Orthorhombic HfGeO4 from first principles

HfGeO4 was built from SnGeO4 (Pmmm; itself made from SnO2 by substitution) by replacing Sn by Hf.

We optimised the atoms and lattice with plane-wave PBE in VASP, keeping the symmetry. We then ran the hybrid PBE0@PBE (GPAW) and rSCAN (GPAW) on the result. For comparison we relaxed it with the machine-learned potential MACE-MPA-0.

Computing times, on virtual CPUs of a shared server
Method | k-points | One run
PBE (VASP) | 9×4×4 | not given
rSCAN (GPAW) | 9×4×4 | 6.2 min on 6 CPUs
PBE0@PBE (GPAW) | 5×2×2 | 4.3 min on 2 CPUs
MACE-MPA-0 | n/a | under 1 s on 1 CPU
One run is the wall time to compute the 12-atom cell from scratch, at fixed geometry with those k-points, plus any analysis of its bands, orbitals and charges, which differs between methods.

The crystal is orthorhombic (Pmmm). Its primitive cell in extended XYZ format, in Å:
12
Lattice="3.0821 0 0 0 6.6893 0 0 0 6.6337" pbc="T T T"
O 1.541 4.628 3.317
O 1.541 2.062 3.317
O 0 0 4.53
O 0 0 2.104
O 1.541 1.311 0
O 1.541 5.378 0
O 0 3.345 1.383
O 0 3.345 5.25
Ge 1.541 0 3.317
Ge 0 3.345 3.317
Hf 0 0 0
Hf 1.541 3.345 0

Hf has 6 O at 2.02 to 2.10 Å; Ge has 6 O at 1.93 to 2.06 Å.

Property | Method and value
Band gap (eV) | PBE gives 1.00, PBE0@PBE gives 3.41, rSCAN gives 1.47
Formation energy (eV/atom) | PBE gives −2.487, MACE-MPA-0 gives −2.652
Volume per atom (Å³) | PBE gives 11.40, MACE-MPA-0 gives 11.36
Bulk modulus (GPa) | PBE gives 199, MACE-MPA-0 gives 190
Harmonic-mean electron mass (m_e) | PBE gives 0.259, rSCAN gives 0.275
Harmonic-mean hole mass (m_e) | PBE gives 2.03, rSCAN gives 2.05

In PBE the gap is direct; the valence edge is mainly O p; the conduction edge is mainly Ge s and O s.

A sample of this composition has been made, with a cell that fits I41/a (quoted by Shwetha et al., 2014).

At 0 K, PBE finds no imaginary vibration at the zone centre.